Trigonal ScHf2Rh4Zn from first principles

The starting structure is a calculated one from the Alexandria database (agm004802655).

r2SCAN: meta-GGA DFT (our DFT code), gave the structure
HSE06: hybrid DFT (our DFT code), at the r2SCAN geometry
PBEsol: plane-wave DFT (our DFT code), relaxed for itself
MACE-MPA-0: machine-learned potential, relaxed for itself

Computing times, on virtual CPUs of a shared AMD EPYC server
Method | k-points | One run
r2SCAN (our DFT code) | 10×10×10 | 2.2 min on 1 CPU
r2SCAN (VASP) | 10×10×10 | not given
PBEsol (our DFT code) | 10×10×10 | 83 s on 1 CPU
r2SCAN (our DFT code, second run) | 10×10×10 | 51 s on 1 CPU
HSE06 (our DFT code) | 10×10×10 | 86 s on 16 CPUs
HSE12s (our DFT code) | 10×10×10 | 66 s on 16 CPUs
MACE-MPA-0 | n/a | under 1 s on 1 CPU
One run is the wall time to compute the 8-atom cell from scratch, at fixed geometry with those k-points, plus any analysis of its bands, orbitals and charges, which differs between methods.

HSE06 tends to make a metal's bands too wide and its moments too large, so a GGA is often nearer to measurement. The density of states is a broadened average over interpolated bands, and can be 20% or more from the value at the Fermi level itself. The k-mesh alone can make changes of about 3% in the density of states, so its trend here is hardly resolved.

The crystal is trigonal (R-3m). Its primitive cell in POSCAR format:
ScHf2Rh4Zn
1.0
-4.4852 0 0
2.2426 -3.8843 0
2.2426 1.2948 7.3519
Sc Zn Rh Hf
1 1 4 2
Direct
0 0 0
0 0.5 0.5
0.2471 0.1235 0.3706
0.7529 0.8765 0.6294
0.749 0.3745 0.1235
0.251 0.6255 0.8765
0.49 0.245 0.735
0.51 0.755 0.265

Formation energy (eV/atom): r2SCAN gives −0.940, PBEsol gives −0.861, MACE-MPA-0 gives −0.909
Volume per atom (Å³): r2SCAN gives 16.01, PBEsol gives 15.73, MACE-MPA-0 gives 16.18
Density of states at E_F (states/eV per atom): r2SCAN gives 0.56, HSE06 gives 0.43, PBEsol gives 0.59
Highest phonon at Γ (cm⁻¹): PBEsol gives 261, MACE-MPA-0 gives 249

It has no band gap in r2SCAN. It has none in HSE06 or HSE12s either.

At 0 K, PBEsol finds it unstable against strain.